W2Mo2Ge3Si5 (P4mm)

The starting structure is that of WSi2 (I4/mmm), with 1/2 of the W replaced by Mo and 3/8 of the Si replaced by Ge in one ordered arrangement.

We optimised the atoms and lattice with plane-wave r2SCAN in our DFT code, keeping the symmetry. For comparison we relaxed it with the hybrid HSE06 (our DFT code).

Computing times, on virtual CPUs of a shared AMD EPYC server
Method | k-points | One run
r2SCAN (our DFT code) | 7×7×4 | 61 s on 1 CPU
r2SCAN+rVV10 (our DFT code) | 7×7×4 | 39 s on 1 CPU
HSE06 (our DFT code) | 7×7×4 | 62 s on 6 CPUs
HSEsol (our DFT code) | 7×7×4 | 70 s on 6 CPUs
One run is the wall time to compute the 12-atom cell from scratch, at fixed geometry with those k-points, plus any analysis of its bands, orbitals and charges, which differs between methods.

The resistivity is only the part that phonons cause in a perfect, ordered crystal, by the Boltzmann equation with harmonic phonons and no thermal expansion. In tests, half of 74 compounds measured 1.1 to 2 times r2SCAN's value, or 1.2 to 2.1 times PBEsol's, in part from their defects. A quarter measured more, carbides often several times as much, and a few about a third less than was computed. Spin-orbit coupling is left out, and can matter with W: in tests with Ta, W, Re, Ir and Pt, leaving it out put the resistivity 4 to 36% low. The mean over directions is the inverse of the mean conductivity, and is near a polycrystal's value. HSE06 tends to make a metal's bands too wide and its moments too large, so a GGA is often nearer to measurement.

The crystal is tetragonal (P4mm). Its primitive cell in extended XYZ format, in Å:
12
Lattice="4.5968 0 0 0 4.5968 0 0 0 7.9516" pbc="T T T"
Si 0 2.298 5.292
Si 0 0 1.25
Si 0 0 6.645
Si 2.298 2.298 1.281
Si 2.298 0 5.292
Ge 0 2.298 2.665
Ge 2.298 2.298 6.634
Ge 2.298 0 2.665
Mo 0 2.298 0.003
Mo 2.298 0 0.003
W 0 0 4.035
W 2.298 2.298 3.995

Method | Formation energy (eV/atom) | Volume per atom (Å³) | Resistivity from phonons at 300 K (mean over directions), in μΩ cm
r2SCAN | −0.213 | 14.00 | 16.8
HSE06 | −0.289 | 13.89 | n/a

It has no band gap in r2SCAN, and the states at the Fermi level are mainly W d and Mo d. It has none in HSE06 or HSEsol either. Local-orbital optB88-vdW in the program CP2K disagrees on the formation energy, giving −0.033 eV/atom.

At 0 K, r2SCAN finds no imaginary vibration in a supercell of 216 atoms.